BaSnN3 (Pm-3m)

This crystal was built from BaBiO3 (C2/m) by replacing Bi by Sn, then replacing O by N.

How was it computed?
Structure relaxed by PBE in the program VASP. Relaxed separately: the machine-learned potential MACE-MPA-0 and SCAN (VASP).

Computing times, on virtual CPUs of a shared server
Method | k-points | One run
PBE (VASP) | 6×6×6 | 4 min on 1 CPU
SCAN (VASP) | 6×6×6 | 2.9 min on 2 CPUs
MACE-MPA-0 | n/a | 1.2 s on 1 CPU
One run is the wall time to compute the 10-atom cell from scratch, at fixed geometry with those k-points, plus any analysis of its bands, orbitals and charges, which differs between methods.

The density of states is a broadened average over interpolated bands, and can be 20% or more from the value at the Fermi level itself.

Where are the atoms?
The crystal is cubic (Pm-3m). Its 10-atom cell in extended XYZ format, in Å:
10
Lattice="5.2594 -3.0365 0.0181 5.2594 3.0365 0.0181 -3.5234 0 4.9466" pbc="T T T"
N 4.378 -1.518 1.255
N 2.617 -1.518 3.728
N 2.617 1.518 3.728
N 4.378 1.518 1.255
N 5.247 0 3.737
N 1.749 0 1.246
Ba 7.008 0 1.264
Ba -0.013 0 3.719
Sn 0 0 0
Sn 3.498 0 2.491

What does the calculation predict?
Method | Formation energy (eV/atom) | Volume per atom (Å³) | Bulk modulus (GPa) | Density of states within 0.4 eV of E_F (states/eV per atom)
PBE | 0.633 | 15.84 | n/a | 1.09
MACE-MPA-0 | 0.540 | 16.87 | 105 | n/a
SCAN | n/a | 15.38 | n/a | 1.03

It has no band gap in PBE, and the states at the Fermi level are mainly N p.

What is known of its stability?
At 0 K, MACE-MPA-0 finds it unstable, with imaginary vibration at the zone centre (down to 129i cm⁻¹). In PBE it is unstable against its elements.